Relaxed structures: Pd7Ni2Sn2Sb

In Pd7Ni2Sn2Sb at 12 GPa, every Pd atom was replaced by Ag or Au. Each began in the structure of Pd7Ni2Sn2Sb, and the atoms and the lattice relaxed at 12 GPa within its symmetry.

Ag7Ni2Sn2Sb (P-3m1), at 12 GPa, relaxed in r2SCAN (VASP):
{"group": "P-3m1", "cell": {"a": 4.478, "c": 11.096}, "sites": [["Ag", "1a", 0, 0, 0], ["Ag", "2d", "1/3", "2/3", 0.4192], ["Ag", "2d", "1/3", "2/3", 0.6785], ["Ag", "2d", "1/3", "2/3", 0.923], ["Ni", "2c", 0, 0, 0.2485], ["Sb", "1b", 0, 0, 0.5], ["Sn", "2d", "1/3", "2/3", 0.177]]}

Au7Ni2Sn2Sb (P-3m1), at 12 GPa, relaxed in r2SCAN (VASP):
{"group": "P-3m1", "cell": {"a": 4.438, "c": 11.702}, "sites": [["Au", "1a", 0, 0, 0], ["Au", "2d", "1/3", "2/3", 0.4117], ["Au", "2d", "1/3", "2/3", 0.6796], ["Au", "2d", "1/3", "2/3", 0.9163], ["Ni", "2c", 0, 0, 0.2406], ["Sb", "1b", 0, 0, 0.5], ["Sn", "2d", "1/3", "2/3", 0.1761]]}

Au7Ni2Sn2Sb (P-3m1), at 12 GPa, relaxed in PBEsol (VASP):
{"group": "P-3m1", "cell": {"a": 4.457, "c": 11.316}, "sites": [["Au", "1a", 0, 0, 0], ["Au", "2d", "1/3", "2/3", 0.414], ["Au", "2d", "1/3", "2/3", 0.6751], ["Au", "2d", "1/3", "2/3", 0.9161], ["Ni", "2c", 0, 0, 0.2487], ["Sb", "1b", 0, 0, 0.5], ["Sn", "2d", "1/3", "2/3", 0.1744]]}
